Hexagonal La2Zn2I from first principles

La2Zn2I was modelled from La2Ni2I (P-6m2) by replacing Ni by Zn.

How was it computed?
Structure relaxed by r2SCAN in our DFT code. Relaxed separately: PBEsol (our DFT code).

Computing times, on virtual CPUs of a shared AMD EPYC server
Method | k-points | One run
r2SCAN (our DFT code) | 10×10×4 | 46 s on 1 CPU
PBEsol (our DFT code) | 10×10×4 | 30 s on 1 CPU
v2-sregTM (VASP) | 10×10×4 | not given
SCAN (VASP) | 10×10×4 | not given
HSE06 (our DFT code) | 8×8×3 | 72 s on 2 CPUs
HISS (our DFT code) | 8×8×3 | 82 s on 2 CPUs
One run is the wall time to compute the 5-atom cell from scratch, at fixed geometry with those k-points, plus any analysis of its bands, orbitals and charges, which differs between methods.

The formation energy's elemental references include the I2 molecule. The plasma energy is the unscreened one, from the bands' slopes on the Fermi surface, which was sampled on a fine grid of its own, and not on the k-mesh. It is not the plasmon's energy, which is shifted by transitions between bands. Among metals that have been measured, Drude fits to optical data mostly come within 10% of such values for simple and noble metals. They are up to about 40% lower for transition metals and their compounds, and lower still for strongly correlated ones. The mean over directions is a root mean square. The resistivity is only the part that phonons cause in a perfect, ordered crystal, by the Boltzmann equation with harmonic phonons and no thermal expansion. In tests, half of 74 compounds measured 1.1 to 2 times r2SCAN's value, or 1.2 to 2.1 times PBEsol's, in part from their defects. A quarter measured more, carbides often several times as much, and a few about a third less than was computed. With a mean free path under about 3 nm a real metal's resistivity begins to saturate. That is left out, and may be why PBEsol puts titanium's and vanadium's about 25% high. Vanadium's is 60% high in r2SCAN, which makes its coupling too strong. The mean over directions is the inverse of the mean conductivity, and is near a polycrystal's value.

Where are the atoms?
The crystal is hexagonal (P-6m2). Its primitive cell in POSCAR format:
La2Zn2I
1.0
4.4227 0 0
-2.2114 3.8302 0
0 0 8.4547
Zn I La
2 1 2
Direct
0.3333 0.6667 0
0.6667 0.3333 0
0.3333 0.6667 0.5
0 0 0.2246
0 0 0.7754

What is known of its stability?
At 0 K, r2SCAN finds no imaginary vibration in a supercell of 160 atoms.

What does the calculation predict?
Formation energy (eV/atom): r2SCAN gives −0.841, PBEsol gives −0.752
Volume per atom (Å³): r2SCAN gives 28.64, PBEsol gives 27.10
Resistivity from phonons at 300 K (mean over directions), in μΩ cm: r2SCAN gives 147, PBEsol gives 81
Drude plasma energy (mean over directions), in eV: r2SCAN gives 2.82, PBEsol gives 2.95

It has no band gap in r2SCAN. It has none in HSE06 or HISS either. LDA in the program GPAW has no result, as it didn't converge within the allowed steps.